Computed properties of ZrTeSe2S2 (P-1)

This crystal was derived from HfTeSe4 (C2/m) by replacing 50% of the Se by S in an ordered pattern, then replacing Hf by Zr.

r2SCAN+D3(BJ): meta-GGA DFT (our DFT code), gave the structure
HSE06+D3(BJ): hybrid DFT (VASP), at the r2SCAN+D3(BJ) geometry
rVV10: plane-wave DFT (our DFT code), relaxed for itself

Computing times, on virtual CPUs of a shared AMD EPYC server
Method | k-points | One run
r2SCAN+D3(BJ) (our DFT code) | 6×6×5 | 2.1 min on 2 CPUs
rVV10 (our DFT code) | 6×6×5 | 74 s on 2 CPUs
TASK (VASP) | 6×6×5 | not given
r2SCAN (our DFT code) | 6×6×5 | 69 s on 2 CPUs
HSE06+D3(BJ) (VASP) | 3×3×3 | not given
One run is the wall time to compute the 12-atom cell from scratch, at fixed geometry with those k-points, plus any analysis of its bands, orbitals and charges, which differs between methods.

Spin-orbit coupling is left out of the properties listed below, though the crystal holds Te. The formation energy's elemental references include the S8 molecule.

Triclinic, P-1 (No. 2), with a = 7.114 Å, b = 7.159 Å, c = 7.566 Å, α = 104.6°, β = 106.2°, γ = 114.9°
Se 2i (0.462, 0.188, 0.665), 2i (0.027, 0.291, 0.327)
S 2i (0.445, 0.206, 0.166), 2i (0.044, 0.274, 0.826)
Te 1e (1/2, 1/2, 0), 1h (1/2, 1/2, 1/2)
Zr 1a (0, 0, 0), 1b (0, 0, 1/2)

Band gap (eV): r2SCAN+D3(BJ) gives 0.87, HSE06+D3(BJ) gives 1.14, rVV10 gives 0.61
Formation energy (eV/atom): r2SCAN+D3(BJ) gives −0.850, rVV10 gives −0.742
Volume per atom (Å³): r2SCAN+D3(BJ) gives 25.34, rVV10 gives 25.94
Bulk modulus (GPa): rVV10 gives 34
Harmonic-mean electron mass (m_e): r2SCAN+D3(BJ) gives 0.188, rVV10 gives 0.142

In r2SCAN+D3(BJ) the gap is direct; the valence edge is mainly Se p and S p; the conduction edge is mainly Te p and Zr d. The hybrid DD-RSH-CAM in our DFT code has no result, as it needs a permittivity, and no sound one was reached.

At 0 K, r2SCAN+D3(BJ) finds a vibration that is very soft or unstable, though rVV10 finds no imaginary vibration at the zone centre.